Crystal record: Mo4O5 (I4/m)

This crystal was built from Ti4O5 (I4/m) by replacing Ti by Mo.

Method
Structure relaxed by PBE in the program GPAW. Also run on that structure: r2SCAN+rVV10 (VASP). Relaxed separately: the machine-learned potential PET-OMAD-S.

Computing times, on virtual CPUs of a shared server
Method | k-points | One run
PBE (GPAW) | 9×9×9 | 3.3 min on 8 CPUs
r2SCAN+rVV10 (VASP) | 9×9×9 | not given
PET-OMAD-S | n/a | under 1 s on 1 CPU
One run is the wall time to compute the 9-atom cell from scratch, at fixed geometry with those k-points, plus any analysis of its bands, orbitals and charges, which differs between methods.

A machine-learned potential finds that this structure, once disturbed, distorts and gains at least 42 meV per atom. The density of states is a broadened average over interpolated bands, and can be 20% or more from the value at the Fermi level itself. A review of the runs doubts the volume per atom, density of states and formation energy, as the cell's symmetry or starting geometry may have kept it from a lower structure.

Structure
Tetragonal, I4/m (No. 87), with a = 6.963 Å, c = 4.128 Å
O 8h (0.082, 0.340, 0), 2b (0, 0, 1/2)
Mo 8h (0.374, 0.228, 0)

Properties
Property | Method and value
Formation energy (eV/atom) | PBE gives −0.977
Volume per atom (Å³) | PBE gives 11.12, PET-OMAD-S gives 10.73
Density of states at E_F (states/eV per atom) | PBE gives 0.68, r2SCAN+rVV10 gives 0.61

It has no band gap in PBE, and the states at the Fermi level are mainly Mo d. Local-orbital LDA in the program CP2K disagrees on the formation energy, giving −1.271 eV/atom.

Stability
At 0 K, PET-OMAD-S finds it unstable against strain.